Cubic SrPtSn from first principles

This crystal was modelled from SrPtGe (P213) by replacing Ge by Sn.

Structure relaxed by r2SCAN in the program VASP. Also run on that structure: the hybrid HSE06 (VASP). Relaxed separately: PBEsol (VASP) and the machine-learned potential MACE-MPA-0.

Computing times, on virtual CPUs of a shared Intel Xeon server
Method | k-points | One run
r2SCAN (VASP) | 5×5×5 | 4.2 min on 2 CPUs
PBEsol (VASP) | 5×5×5 | 4.5 min on 1 CPU
rMGGAC (VASP) | 5×5×5 | 28 min on 8 CPUs
r2SCAN+rVV10 (VASP) | 5×5×5 | 4.8 min on 6 CPUs
HSE06 (VASP) | 6×6×6 | 58 min on 16 CPUs
MACE-MPA-0 | n/a | under 1 s on 1 CPU
One run is the wall time to compute the 12-atom cell from scratch, at fixed geometry with those k-points, plus any analysis of its bands, orbitals and charges, which differs between methods. HSE06 (VASP) takes its exact exchange from every second k-point along each axis.

Optical values are for the mean permittivity over polarisations, from direct transitions, broadened by 0.1 eV or more, and lack excitons, local fields and phonons. They have a k-mesh of their own (8×8×8), which can leave them a few per cent off. Free electrons have Gaussian fillings of 0.2 eV here, and an assumed damping of 0.1 eV. In tests on known metals, the reflectance of orange or red light was typically 5 points off, but up to 30 in coloured ones such as copper and gold. In tests on known crystals, the index and extinction at 193 nm were typically 0.1 off, and at times 0.6. HSE06 tends to make a metal's bands too wide and its moments too large, so a GGA is often nearer to measurement. The density of states is a broadened average over interpolated bands, and can be 20% or more from the value at the Fermi level itself.

data_SrPtSn
_symmetry_space_group_name_H-M 'P213'
_symmetry_Int_Tables_number 198
_cell_length_a 6.992
_cell_length_b 6.992
_cell_length_c 6.992
_cell_angle_alpha 90
_cell_angle_beta 90
_cell_angle_gamma 90
loop_
_atom_site_label
_atom_site_fract_x
_atom_site_fract_y
_atom_site_fract_z
Sn1 0.4218 0.4218 0.4218
Sr1 0.0884 0.0884 0.0884
Pt1 0.1821 0.3179 0.6821

At 0 K, MACE-MPA-0 finds no imaginary vibration at the zone centre.

Property | Method and value
Formation energy (eV/atom) | r2SCAN gives −0.906, PBEsol gives −0.792, MACE-MPA-0 gives −0.785
Volume per atom (Å³) | r2SCAN gives 28.48, PBEsol gives 27.86, MACE-MPA-0 gives 28.84
Reflectance at 589 nm (%) | r2SCAN gives 52.2, PBEsol gives 57.7
Refractive index at 589 nm | r2SCAN gives 2.69, PBEsol gives 2.34
Extinction coefficient at 193 nm | r2SCAN gives 1.48, PBEsol gives 1.59
Bulk modulus (GPa) | MACE-MPA-0 gives 49
Density of states within 0.4 eV of E_F (states/eV per atom) | r2SCAN gives 0.35, HSE06 gives 0.28, PBEsol gives 0.41

It has no band gap in r2SCAN. It has none in HSE06 either.

A sample of this composition has been made, with a cell that fits Pnma (quoted by Heletta et al., 2025).